Relaxed structures: Ti2Ga

Films of Ti2Ga with (001) faces were cut to different thicknesses. Each has the bulk's composition, and bare surfaces. Indices refer to the conventional cell of the ordered crystal (Cmcm). The in-plane lattice was held at the bulk's, and all atoms relaxed.

The (001) surface of Ti2Ga (Cmcm), 4.5 Å film, relaxed in r2SCAN:
6
Lattice="3.0311 0 0 -1.5155 6.9838 0 0 0 15.2659" pbc="T T F"
Ti 1.516 3.222 6.48
Ga 0 5.46 6.485
Ti 0 0.841 6.606
Ti 1.516 6.143 8.66
Ga 1.516 1.524 8.781
Ti 0 3.762 8.786

The (001) surface of Ti2Ga (Cmcm), 4.5 Å film, relaxed in PBEsol:
6
Lattice="2.9906 0 0 -1.4953 6.9528 0 0 0 15.2659" pbc="T T F"
Ti 1.495 3.196 6.514
Ga 0 5.436 6.464
Ti 0 0.831 6.634
Ti 1.495 6.121 8.632
Ga 1.495 1.516 8.802
Ti 0 3.757 8.752

The (001) surface of Ti2Ga (Cmcm), 6.8 Å film, relaxed in r2SCAN:
9
Lattice="3.0311 0 0 -1.5155 6.9838 0 0 0 17.5319" pbc="T T F"
Ti 1.516 3.244 6.413
Ti 0 0.912 6.597
Ga 0 5.51 6.555
Ga 1.516 1.534 8.766
Ti 0 3.702 8.766
Ti 1.516 6.136 8.766
Ti 0 0.912 10.935
Ga 0 5.51 10.977
Ti 1.516 3.244 11.118

The (001) surface of Ti2Ga (Cmcm), 6.8 Å film, relaxed in PBEsol:
9
Lattice="2.9906 0 0 -1.4953 6.9528 0 0 0 17.5319" pbc="T T F"
Ti 1.495 3.205 6.452
Ti 0 0.901 6.608
Ga 0 5.478 6.565
Ga 1.495 1.541 8.766
Ti 0 3.704 8.766
Ti 1.495 6.156 8.766
Ti 0 0.901 10.924
Ga 0 5.478 10.967
Ti 1.495 3.205 11.08

The (001) surface of Ti2Ga (Cmcm), 9.1 Å film, relaxed in r2SCAN:
12
Lattice="3.0311 0 0 -1.5155 6.9838 0 0 0 19.7978" pbc="T T F"
Ti 1.516 3.197 6.384
Ga 0 5.469 6.529
Ti 0 0.864 6.606
Ti 0 3.665 8.707
Ga 1.516 1.462 8.8
Ti 1.516 6.032 8.757
Ti 0 0.952 11.041
Ga 0 5.521 10.998
Ti 1.516 3.319 11.09
Ti 1.516 6.12 13.192
Ga 1.516 1.514 13.269
Ti 0 3.787 13.414

The (001) surface of Ti2Ga (Cmcm), 9.1 Å film, relaxed in PBEsol:
12
Lattice="2.9906 0 0 -1.4953 6.9528 0 0 0 19.7978" pbc="T T F"
Ti 1.495 3.151 6.439
Ga 0 5.437 6.533
Ti 0 0.85 6.634
Ti 0 3.667 8.708
Ga 1.495 1.47 8.817
Ti 1.495 6.035 8.757
Ti 0 0.918 11.041
Ga 0 5.483 10.981
Ti 1.495 3.286 11.089
Ti 1.495 6.103 13.164
Ga 1.495 1.516 13.265
Ti 0 3.801 13.359

The (001) surface of Ti2Ga (Cmcm), 11.3 Å film, relaxed in r2SCAN:
15
Lattice="3.0311 0 0 -1.5155 6.9838 0 0 0 22.0638" pbc="T T F"
Ti 1.516 3.227 6.365
Ga 0 5.508 6.544
Ti 0 0.892 6.592
Ti 0 3.7 8.682
Ga 1.516 1.492 8.784
Ti 1.516 6.055 8.783
Ti 0 1.017 11.032
Ti 1.516 3.331 11.032
Ga 0 5.557 11.032
Ga 1.516 1.492 13.28
Ti 1.516 6.055 13.28
Ti 0 3.7 13.381
Ti 0 0.892 15.472
Ga 0 5.508 15.52
Ti 1.516 3.227 15.699

The (001) surface of Ti2Ga (Cmcm), 11.3 Å film, relaxed in PBEsol:
15
Lattice="2.9906 0 0 -1.4953 6.9528 0 0 0 22.0638" pbc="T T F"
Ti 1.495 3.182 6.428
Ti 0 0.878 6.623
Ga 0 5.475 6.557
Ti 0 3.704 8.696
Ga 1.495 1.498 8.801
Ti 1.495 6.058 8.796
Ti 0 0.999 11.032
Ti 1.495 3.305 11.032
Ga 0 5.529 11.032
Ga 1.495 1.498 13.263
Ti 1.495 6.058 13.268
Ti 0 3.704 13.368
Ti 0 0.878 15.441
Ga 0 5.475 15.506
Ti 1.495 3.182 15.636
